Orthorhombic Fe6Co2PdPtNi6 from first principles

This crystal was derived from Fe3CoPtNi3 (Pmm2; itself made from Fe3Pt2Ni3 by substitution) by replacing 50% of the Pt by Pd in an ordered pattern.

Method
VASP relaxed the cell in r2SCAN, with PBE PAW potentials (Fe, Co, Ni, Pd, Pt), a 450 eV cutoff, Gaussian smearing of 0.1 eV. A copy was also relaxed with PBEsol (VASP) and the machine-learned potential PET-OMat-S.

Computing times, on virtual CPUs of a shared AMD EPYC server
Method | k-points | One run
r2SCAN (VASP) | 6×6×6 | not given
r2SCAN (GPAW) | 6×6×6 | 1.9 h on 8 CPUs
PBEsol (VASP) | 6×6×6 | not given
PET-OMat-S | n/a | under 1 s on 1 CPU
PBEsol+DMFT (w2dynamics) | 8×8×8 | not given
One run is the wall time to compute the 16-atom cell from scratch, at fixed geometry with those k-points, plus any analysis of its bands, orbitals and charges, which differs between methods. DMFT's k-points and times are for primitive cells, which can have fewer atoms, and one run covers its bands and all the iterations of its loop.

r2SCAN tends to overstate a metal's moments. The density of states is a broadened average over interpolated bands, and can be 20% or more from the value at the Fermi level itself. The spins were started parallel, and another order may lie lower.

Properties
Property | Method and value
Formation energy (eV/atom) | r2SCAN gives −0.108, PBEsol gives −0.046, PET-OMat-S gives −0.061
Spin moment per atom (μB) | r2SCAN gives 1.65, PBEsol gives 1.49
Volume per atom (Å³) | r2SCAN gives 11.75, PBEsol gives 11.34, PET-OMat-S gives 11.80
Bulk modulus (GPa) | PET-OMat-S gives 115
Density of states within 0.4 eV of E_F (states/eV per atom) | r2SCAN gives 0.69, PBEsol gives 0.93

It has no band gap in r2SCAN, and the states at the Fermi level are mainly Fe d and Ni d. The force field EAM disagrees on the bulk modulus, giving 154 GPa. Dynamical mean-field theory (PBEsol+DMFT in w2dynamics; U = 7.3 eV and J = 0.88 eV on Co d; U = 6.6 eV and J = 0.82 eV on Fe d; U = 8.5 eV and J = 0.93 eV on Ni d; U = 5.1 eV and J = 0.7 eV on Pd d) describes the paramagnet at 600 K. Such results depend on U and J. The paramagnet is a bad metal, in which d electrons of Fe scatter too strongly to form quasiparticles, so it has no mass enhancement. It has unscreened d moments of up to 2.6 μB.

Stability
At 0 K, PET-OMat-S finds no imaginary vibration in a supercell of 64 atoms.

Structure
The crystal is orthorhombic, Fmm2 (No. 42), with a = 7.030 Å, b = 7.305 Å, c = 14.638 Å. Its sites are Fe 8b (1/4, 1/4, 0.1220), 8b (1/4, 1/4, 0.3776), 8d (0.249, 0, 0.2442); Co 4a (0, 0, 0.1230), 4a (0, 0, 0.6222); Ni 8d (0.250, 0, 0.0056), 8c (0, 0.250, 0.2486), 8c (0, 0.250, 0.0030); Pd 4a (0, 0, 0.3765); Pt 4a (0, 0, 0.8761).